Relaxed structures: InP

A uniaxial stress strained InP along [1-100]. Positive strain is tensile. The atoms and the rest of the lattice relaxed, so that the only stress is the imposed one.

InP (P63mc), relaxed in WC (GPAW):
{"group": "P6_3mc", "cell": {"a": 4.145, "c": 6.805}, "sites": [["In", "2b", "1/3", "2/3", 0.9998], ["P", "2b", "1/3", "2/3", 0.3743]]}

InP (P63mc), relaxed in SCAN+rVV10 (VASP):
{"group": "P6_3mc", "cell": {"a": 4.148, "c": 6.801}, "sites": [["In", "2b", "1/3", "2/3", 0.9993], ["P", "2b", "1/3", "2/3", 0.3748]]}

InP (P63mc), relaxed in r2SCAN0 (VASP):
{"group": "P6_3mc", "cell": {"a": 4.143, "c": 6.801}, "sites": [["In", "2b", "1/3", "2/3", 0.9997], ["P", "2b", "1/3", "2/3", 0.3744]]}

InP (P63mc), -0.75% uniaxial strain along [1-100], relaxed in r2SCAN (VASP):
{"group": "Cmc2_1", "cell": {"a": 4.179, "b": 7.166, "c": 6.851}, "sites": [["In", "4a", 0, 0.3335, 0.9999], ["P", "4a", 0, 0.3319, 0.626]]}

InP (P63mc), -0.75% uniaxial strain along [1-100], relaxed in PBEsol (VASP):
{"group": "Cmc2_1", "cell": {"a": 4.161, "b": 7.133, "c": 6.819}, "sites": [["In", "4a", 0, 0.3335, 0.9999], ["P", "4a", 0, 0.3318, 0.626]]}

InP (P63mc), -0.75% uniaxial strain along [1-100], relaxed in WC (GPAW):
{"group": "Cmc2_1", "cell": {"a": 4.157, "b": 7.126, "c": 6.813}, "sites": [["In", "4a", 0, 0.3336, 0.9999], ["P", "4a", 0, 0.3318, 0.626]]}

InP (P63mc), -0.75% uniaxial strain along [1-100], relaxed in SCAN+rVV10 (VASP):
{"group": "Cmc2_1", "cell": {"a": 4.16, "b": 7.13, "c": 6.81}, "sites": [["In", "4a", 0, 0.3323, 0.0004], ["P", "4a", 0, 0.3329, 0.6255]]}

InP (P63mc), -0.75% uniaxial strain along [1-100], relaxed in r2SCAN0 (VASP):
{"group": "Cmc2_1", "cell": {"a": 4.154, "b": 7.122, "c": 6.809}, "sites": [["In", "4a", 0, 0.3334, 0.9999], ["P", "4a", 0, 0.3319, 0.626]]}

InP (P63mc), -0.75% uniaxial strain along [1-100], relaxed in HSE06 (VASP):
{"group": "Cmc2_1", "cell": {"a": 4.176, "b": 7.159, "c": 6.838}, "sites": [["In", "4a", 0, 0.3335, 0.0001], ["P", "4a", 0, 0.3319, 0.6258]]}

InP (P63mc), +0.75% uniaxial strain along [1-100], relaxed in r2SCAN (VASP):
{"group": "Cmc2_1", "cell": {"a": 4.156, "b": 7.274, "c": 6.834}, "sites": [["In", "4a", 0, 0.3332, 0.5005], ["P", "4a", 0, 0.3347, 0.1254]]}

InP (P63mc), +0.75% uniaxial strain along [1-100], relaxed in PBEsol (VASP):
{"group": "Cmc2_1", "cell": {"a": 4.138, "b": 7.241, "c": 6.801}, "sites": [["In", "4a", 0, 0.3332, 0.5006], ["P", "4a", 0, 0.3348, 0.1253]]}

InP (P63mc), +0.75% uniaxial strain along [1-100], relaxed in WC (GPAW):
{"group": "Cmc2_1", "cell": {"a": 4.134, "b": 7.234, "c": 6.796}, "sites": [["In", "4a", 0, 0.3331, 0.5005], ["P", "4a", 0, 0.3348, 0.1254]]}

InP (P63mc), +0.75% uniaxial strain along [1-100], relaxed in SCAN+rVV10 (VASP):
{"group": "Cmc2_1", "cell": {"a": 4.136, "b": 7.238, "c": 6.793}, "sites": [["In", "4a", 0, 0.3338, 0.5009], ["P", "4a", 0, 0.3341, 0.125]]}

InP (P63mc), +0.75% uniaxial strain along [1-100], relaxed in r2SCAN0 (VASP):
{"group": "Cmc2_1", "cell": {"a": 4.132, "b": 7.23, "c": 6.792}, "sites": [["In", "4a", 0, 0.3332, 0.5006], ["P", "4a", 0, 0.3347, 0.1253]]}

InP (P63mc), +0.75% uniaxial strain along [1-100], relaxed in HSE06 (VASP):
{"group": "Cmc2_1", "cell": {"a": 4.154, "b": 7.268, "c": 6.821}, "sites": [["In", "4a", 0, 0.3332, 0.5007], ["P", "4a", 0, 0.3347, 0.1252]]}

InP (P63mc), +1.5% uniaxial strain along [1-100], relaxed in r2SCAN (VASP):
{"group": "Cmc2_1", "cell": {"a": 4.146, "b": 7.328, "c": 6.825}, "sites": [["In", "4a", 0, 0.333, 0.5008], ["P", "4a", 0, 0.3361, 0.1251]]}

InP (P63mc), +1.5% uniaxial strain along [1-100], relaxed in PBEsol (VASP):
{"group": "Cmc2_1", "cell": {"a": 4.127, "b": 7.295, "c": 6.792}, "sites": [["In", "4a", 0, 0.333, 0.5009], ["P", "4a", 0, 0.3361, 0.125]]}

InP (P63mc), +1.5% uniaxial strain along [1-100], relaxed in WC (GPAW):
{"group": "Cmc2_1", "cell": {"a": 4.123, "b": 7.287, "c": 6.786}, "sites": [["In", "4a", 0, 0.3329, 0.5009], ["P", "4a", 0, 0.3362, 0.125]]}

InP (P63mc), +1.5% uniaxial strain along [1-100], relaxed in SCAN+rVV10 (VASP):
{"group": "Cmc2_1", "cell": {"a": 4.125, "b": 7.291, "c": 6.783}, "sites": [["In", "4a", 0, 0.3297, 0.5015], ["P", "4a", 0, 0.3392, 0.1244]]}

InP (P63mc), +1.5% uniaxial strain along [1-100], relaxed in r2SCAN0 (VASP):
{"group": "Cmc2_1", "cell": {"a": 4.121, "b": 7.284, "c": 6.782}, "sites": [["In", "4a", 0, 0.3332, 0.5009], ["P", "4a", 0, 0.3359, 0.125]]}

InP (P63mc), +1.5% uniaxial strain along [1-100], relaxed in HSE06 (VASP):
{"group": "Cmc2_1", "cell": {"a": 4.145, "b": 7.322, "c": 6.815}, "sites": [["In", "4a", 0, 0.333, 0.501], ["P", "4a", 0, 0.3359, 0.1249]]}

InP (P63mc), +1.5% uniaxial strain along [1-100], other dimensions held, relaxed in r2SCAN (VASP):
{"group": "Cmc2_1", "cell": {"a": 4.168, "b": 7.328, "c": 6.843}, "sites": [["In", "4a", 0, 0.3331, 0.5008], ["P", "4a", 0, 0.3353, 0.1251]]}

InP (P63mc), +1.5% uniaxial strain along [1-100], other dimensions held, relaxed in PBEsol (VASP):
{"group": "Cmc2_1", "cell": {"a": 4.149, "b": 7.295, "c": 6.81}, "sites": [["In", "4a", 0, 0.3331, 0.5009], ["P", "4a", 0, 0.3353, 0.125]]}

InP (P63mc), +1.5% uniaxial strain along [1-100], other dimensions held, relaxed in WC (GPAW):
{"group": "Cmc2_1", "cell": {"a": 4.145, "b": 7.287, "c": 6.805}, "sites": [["In", "4a", 0, 0.333, 0.5009], ["P", "4a", 0, 0.3354, 0.125]]}

InP (P63mc), +1.5% uniaxial strain along [1-100], other dimensions held, relaxed in SCAN+rVV10 (VASP):
{"group": "Cmc2_1", "cell": {"a": 4.147, "b": 7.291, "c": 6.801}, "sites": [["In", "4a", 0, 0.3304, 0.5014], ["P", "4a", 0, 0.3379, 0.1245]]}

InP (P63mc), +1.5% uniaxial strain along [1-100], other dimensions held, relaxed in r2SCAN0 (VASP):
{"group": "Cmc2_1", "cell": {"a": 4.143, "b": 7.284, "c": 6.801}, "sites": [["In", "4a", 0, 0.3332, 0.5009], ["P", "4a", 0, 0.3352, 0.125]]}

InP (P63mc), +1.5% uniaxial strain along [1-100], other dimensions held, relaxed in HSE06 (VASP):
{"group": "Cmc2_1", "cell": {"a": 4.165, "b": 7.322, "c": 6.83}, "sites": [["In", "4a", 0, 0.3332, 0.501], ["P", "4a", 0, 0.3352, 0.1249]]}
